Relaxed structures: HfGe2N4

In HfGe2N4, a fraction x of the Ge atoms was replaced by Si. Every composition used one cell of 14 atoms with 4 of these sites, and the atoms and the lattice relaxed.

HfGe2N4 (R3m), relaxed in PBEsol (VASP):
{"group": "R3m", "cell": {"a": 6.007, "c": 15.004}, "sites": [["Ge", "3a", 0, 0, 0.5062], ["Ge", "9b", 0.0056, 0.5028, 0.626], ["Hf", "3a", 0, 0, 0.1262], ["Hf", "3a", 0, 0, 0.7507], ["N", "3a", 0, 0, 0.3625], ["N", "3a", 0, 0, 0.8906], ["N", "9b", 0.0089, 0.5045, 0.8792], ["N", "9b", 0.1776, 0.3552, 0.6994]]}

HfSiGeN4 (Cm), relaxed in PBEsol (VASP):
{"group": "Cm", "cell": {"a": 10.179, "b": 5.918, "c": 5.985, "beta": 124.1}, "sites": [["Ge", "4b", 0.3797, 0.2535, 0.8794], ["Hf", "2a", 0.1266, 0, 0.389], ["Hf", "2a", 0.2517, 0.5, 0.2569], ["N", "2a", 0.3544, 0, 0.0801], ["N", "2a", 0.3763, 0.5, 0.0954], ["N", "2a", 0.3783, 0, 0.6329], ["N", "2a", 0.4001, 0.5, 0.6775], ["N", "4b", 0.1145, 0.2259, 0.093], ["N", "4b", 0.1218, 0.2524, 0.6293], ["Si", "2a", 0.0075, 0.5, 0.5273], ["Si", "2a", 0.1232, 0, 0.8876]]}

Hf2Si3GeN8 (Cm), relaxed in PBEsol (VASP):
{"group": "Cm", "cell": {"a": 10.116, "b": 5.827, "c": 6.006, "beta": 124.94}, "sites": [["Ge", "2a", 0.1222, 0, 0.8774], ["Hf", "2a", 0.1345, 0, 0.3878], ["Hf", "2a", 0.2504, 0.5, 0.2563], ["N", "2a", 0.3649, 0, 0.0784], ["N", "2a", 0.3747, 0.5, 0.0903], ["N", "2a", 0.3823, 0, 0.6267], ["N", "2a", 0.3852, 0.5, 0.6795], ["N", "4b", 0.0986, 0.2379, 0.0877], ["N", "4b", 0.1364, 0.2541, 0.6415], ["Si", "2a", 0.0134, 0.5, 0.5271], ["Si", "4b", 0.3761, 0.2623, 0.8841]]}
